Relaxed structures: Ba3ScMn2O9

In Ba3ScMn2O9, every Mn atom was replaced by Ti, Ru, Sn or Bi. Each began in the structure of Ba3ScMn2O9, and the atoms and the lattice relaxed within its symmetry.

Ba3ScMn2O9 (P-3m1), spin-polarized, relaxed in r2SCAN (VASP):
{"group": "P-3m1", "cell": {"a": 5.632, "c": 6.913}, "sites": [["Ba", "1a", 0, 0, 0], ["Ba", "2d", "1/3", "2/3", 0.3274], ["Mn", "2d", "1/3", "2/3", 0.8327], ["O", "3e", 0, 0.5, 0], ["O", "6i", 0.1758, 0.3516, 0.6784], ["Sc", "1b", 0, 0, 0.5]]}

Ba3ScMn2O9 (P-3m1), spin-polarized, relaxed in PBEsol (VASP):
{"group": "P-3m1", "cell": {"a": 5.566, "c": 6.839}, "sites": [["Ba", "1a", 0, 0, 0], ["Ba", "2d", "1/3", "2/3", 0.3265], ["Mn", "2d", "1/3", "2/3", 0.8339], ["O", "3e", 0, 0.5, 0], ["O", "6i", 0.176, 0.352, 0.6791], ["Sc", "1b", 0, 0, 0.5]]}

Ba3ScTi2O9 (P-3m1), relaxed in PBEsol (VASP):
{"group": "P-3m1", "cell": {"a": 5.702, "c": 6.989}, "sites": [["Ba", "1a", 0, 0, 0], ["Ba", "2d", "1/3", "2/3", 0.3303], ["O", "3e", 0, 0.5, 0], ["O", "6i", 0.1724, 0.3448, 0.6751], ["Sc", "1b", 0, 0, 0.5], ["Ti", "2d", "1/3", "2/3", 0.831]]}

Ba3ScSn2O9 (P-3m1), relaxed in PBEsol (VASP):
{"group": "P-3m1", "cell": {"a": 5.851, "c": 7.17}, "sites": [["Ba", "1a", 0, 0, 0], ["Ba", "2d", "1/3", "2/3", 0.3366], ["O", "3e", 0, 0.5, 0], ["O", "6i", 0.1674, 0.3348, 0.6685], ["Sc", "1b", 0, 0, 0.5], ["Sn", "2d", "1/3", "2/3", 0.8316]]}

Ba3ScBi2O9 (P-3m1), relaxed in PBEsol (VASP):
{"group": "P-3m1", "cell": {"a": 5.99, "c": 7.354}, "sites": [["Ba", "1a", 0, 0, 0], ["Ba", "2d", "1/3", "2/3", 0.3374], ["Bi", "2d", "1/3", "2/3", 0.8238], ["O", "3e", 0, 0.5, 0], ["O", "6i", 0.1645, 0.329, 0.663], ["Sc", "1b", 0, 0, 0.5]]}

Ba3ScTi2O9 (P-3m1), held on the lattice of Ba3ScMn2O9, relaxed in r2SCAN (VASP):
{"group": "P-3m1", "cell": {"a": 5.632, "c": 6.913}, "sites": [["Ba", "1a", 0, 0, 0], ["Ba", "2d", "1/3", "2/3", 0.3325], ["O", "3e", 0, 0.5, 0], ["O", "6i", 0.1722, 0.3445, 0.675], ["Sc", "1b", 0, 0, 0.5], ["Ti", "2d", "1/3", "2/3", 0.833]]}

Ba3ScTi2O9 (P-3m1), held on the lattice of Ba3ScMn2O9, relaxed in PBEsol (VASP):
{"group": "P-3m1", "cell": {"a": 5.566, "c": 6.839}, "sites": [["Ba", "1a", 0, 0, 0], ["Ba", "2d", "1/3", "2/3", 0.3331], ["O", "3e", 0, 0.5, 0], ["O", "6i", 0.1718, 0.3437, 0.6747], ["Sc", "1b", 0, 0, 0.5], ["Ti", "2d", "1/3", "2/3", 0.834]]}
